Relaxed structures: YN

In YN, one Y atom in 16 was replaced by V, Ru or Re. All runs used one cell of 32 atoms, in which the atoms and the lattice relaxed.

V substituting for Y in YN (Fm-3m), 1 in 16, relaxed in r2SCAN:
{"group": "R3m", "cell": {"a": 13.735, "c": 8.441}, "sites": [["N", "3a", 0, 0, 0.5038], ["N", "9b", 0.0006, 0.5003, 0.5009], ["N", "9b", 0.0713, 0.1426, 0.1499], ["N", "9b", 0.1728, 0.0864, 0.83], ["N", "18c", 0.0834, 0.4159, 0.164], ["V", "3a", 0, 0, 0.047], ["Y", "9b", 0.082, 0.164, 0.6715], ["Y", "9b", 0.1674, 0.3349, 0.3346], ["Y", "9b", 0.1686, 0.0843, 0.3367], ["Y", "18c", 0.0857, 0.4168, 0.6616]]}

V substituting for Y in YN (Fm-3m), 1 in 16, relaxed in PBEsol:
{"group": "R3m", "cell": {"a": 13.62, "c": 8.366}, "sites": [["N", "3a", 0, 0, 0.5039], ["N", "9b", 0.0004, 0.5002, 0.502], ["N", "9b", 0.071, 0.142, 0.1497], ["N", "9b", 0.1713, 0.0857, 0.832], ["N", "18c", 0.0833, 0.416, 0.165], ["V", "3a", 0, 0, 0.044], ["Y", "9b", 0.0821, 0.1642, 0.6717], ["Y", "9b", 0.1676, 0.3351, 0.3357], ["Y", "9b", 0.1684, 0.0842, 0.337], ["Y", "18c", 0.0855, 0.4168, 0.6628]]}

V substituting for Y in YN (Fm-3m), 1 in 16, relaxed in r2SCAN+D3(BJ):
{"group": "R3m", "cell": {"a": 13.683, "c": 8.407}, "sites": [["N", "3a", 0, 0, 0.504], ["N", "9b", 0.0005, 0.5003, 0.5017], ["N", "9b", 0.0715, 0.143, 0.1504], ["N", "9b", 0.1717, 0.0859, 0.8316], ["N", "18c", 0.0834, 0.4159, 0.1649], ["V", "3a", 0, 0, 0.0449], ["Y", "9b", 0.082, 0.1641, 0.6721], ["Y", "9b", 0.1674, 0.3348, 0.3353], ["Y", "9b", 0.1683, 0.0842, 0.337], ["Y", "18c", 0.0857, 0.417, 0.6627]]}

Ru substituting for Y in YN (Fm-3m), 1 in 16, spin-polarized, relaxed in r2SCAN:
{"group": "Im-3m", "cell": {"a": 9.701}, "sites": [["N", "8c", 0.25, 0.25, 0.25], ["N", "12d", 0, 0.25, 0.5], ["N", "12e", 0, 0, 0.2449], ["Ru", "2a", 0, 0, 0], ["Y", "6b", 0, 0, 0.5], ["Y", "24h", 0, 0.2474, 0.2474]]}

Ru substituting for Y in YN (Fm-3m), 1 in 16, spin-polarized, relaxed in PBEsol:
{"group": "Im-3m", "cell": {"a": 9.619}, "sites": [["N", "8c", 0.25, 0.25, 0.25], ["N", "12d", 0, 0.25, 0.5], ["N", "12e", 0, 0, 0.2438], ["Ru", "2a", 0, 0, 0], ["Y", "6b", 0, 0, 0.5], ["Y", "24h", 0, 0.2474, 0.2474]]}

Ru substituting for Y in YN (Fm-3m), 1 in 16, spin-polarized, relaxed in r2SCAN+D3(BJ):
{"group": "Im-3m", "cell": {"a": 9.668}, "sites": [["N", "8c", 0.25, 0.25, 0.25], ["N", "12d", 0, 0.25, 0.5], ["N", "12e", 0, 0, 0.2449], ["Ru", "2a", 0, 0, 0], ["Y", "6b", 0, 0, 0.5], ["Y", "24h", 0, 0.2474, 0.2474]]}

Re substituting for Y in YN (Fm-3m), 1 in 16, spin-polarized, relaxed in r2SCAN:
{"group": "Im-3m", "cell": {"a": 9.692}, "sites": [["N", "8c", 0.25, 0.25, 0.25], ["N", "12d", 0, 0.25, 0.5], ["N", "12e", 0, 0, 0.2375], ["Re", "2a", 0, 0, 0], ["Y", "6b", 0, 0, 0.5], ["Y", "24h", 0, 0.2479, 0.2479]]}

Re substituting for Y in YN (Fm-3m), 1 in 16, spin-polarized, relaxed in PBEsol:
{"group": "Im-3m", "cell": {"a": 9.608}, "sites": [["N", "8c", 0.25, 0.25, 0.25], ["N", "12d", 0, 0.25, 0.5], ["N", "12e", 0, 0, 0.2357], ["Re", "2a", 0, 0, 0], ["Y", "6b", 0, 0, 0.5], ["Y", "24h", 0, 0.248, 0.248]]}

Re substituting for Y in YN (Fm-3m), 1 in 16, spin-polarized, relaxed in r2SCAN+D3(BJ):
{"group": "Im-3m", "cell": {"a": 9.658}, "sites": [["N", "8c", 0.25, 0.25, 0.25], ["N", "12d", 0, 0.25, 0.5], ["N", "12e", 0, 0, 0.2376], ["Re", "2a", 0, 0, 0], ["Y", "6b", 0, 0, 0.5], ["Y", "24h", 0, 0.248, 0.248]]}
